Relaxed structures: LaBi2

Films of LaBi2 with (110) faces were cut to different thicknesses. Each has the bulk's composition, and bare surfaces. The in-plane lattice was held at the bulk's, and all atoms relaxed.

The (110) surface of LaBi2 (Cmce), 4.6 Å film, relaxed in PBEsol:
12
Lattice="18.0488 0 0 0 4.5991 0 0 0 16.5583" pbc="T T F"
Bi 18.041 4.547 5.578
La 1.949 2.247 7.095
La 16.099 2.247 7.116
Bi 4.673 4.547 7.258
Bi 13.377 4.546 7.283
Bi 9.032 2.247 7.993
Bi 0.008 4.547 8.565
Bi 4.353 2.248 9.275
Bi 13.697 2.246 9.3
La 7.075 4.546 9.443
La 10.973 4.547 9.463
Bi 9.016 2.247 10.98

The (110) surface of LaBi2 (Cmce), 6.9 Å film, relaxed in PBEsol:
18
Lattice="18.0488 0 0 0 4.5991 0 0 0 18.8576" pbc="T T F"
La 2.996 1.08 6.336
Bi 5.355 3.379 6.515
Bi 8.231 1.08 6.831
Bi 10.264 3.379 7.133
Bi 13.731 1.08 7.78
Bi 1.379 3.379 7.929
La 16.198 3.379 8.631
Bi 4.874 1.08 8.937
La 7.333 3.379 9.293
La 10.715 1.08 9.564
Bi 13.175 3.379 9.92
La 1.85 1.08 10.227
Bi 16.67 1.08 10.929
Bi 4.317 3.379 11.078
Bi 7.784 1.08 11.724
Bi 9.818 3.379 12.027
Bi 12.693 1.08 12.342
La 15.053 3.379 12.522

The (110) surface of LaBi2 (Cmce), 9.2 Å film, relaxed in PBEsol:
24
Lattice="18.0488 0 0 0 4.5991 0 0 0 21.1569" pbc="T T F"
Bi 8.001 1.054 7.077
Bi 13.411 1.086 7.133
Bi 4.638 3.385 7.134
Bi 10.046 3.354 7.076
La 2.114 1.077 7.387
La 15.936 3.377 7.386
Bi 4.596 1.056 9.416
Bi 16.784 1.075 9.39
Bi 1.266 3.374 9.391
Bi 13.453 3.357 9.415
La 10.843 1.053 9.475
La 7.205 3.352 9.476
La 1.819 1.072 11.682
Bi 13.62 1.068 11.741
Bi 4.428 3.367 11.742
La 16.23 3.372 11.681
Bi 7.759 1.049 11.767
Bi 10.291 3.35 11.766
La 11.138 1.048 13.77
La 6.912 3.347 13.771
Bi 4.387 1.038 14.024
Bi 13.663 3.339 14.023
Bi 17.025 1.07 14.08
Bi 1.021 3.37 14.08
